Relaxed structures: HfS2

The crystal structure of HfS2 was changed from octahedral (1T) to trigonal prismatic (2H) or pyrite. The composition was held, and the atoms and the lattice relaxed within each structure's symmetry.

HfS2 (P63/mmc), relaxed in PBE+D3(BJ):
{"group": "P6_3/mmc", "cell": {"a": 3.509, "c": 12.107}, "sites": [["Hf", "2c", "1/3", "2/3", 0.25], ["S", "4f", "1/3", "2/3", 0.6208]]}
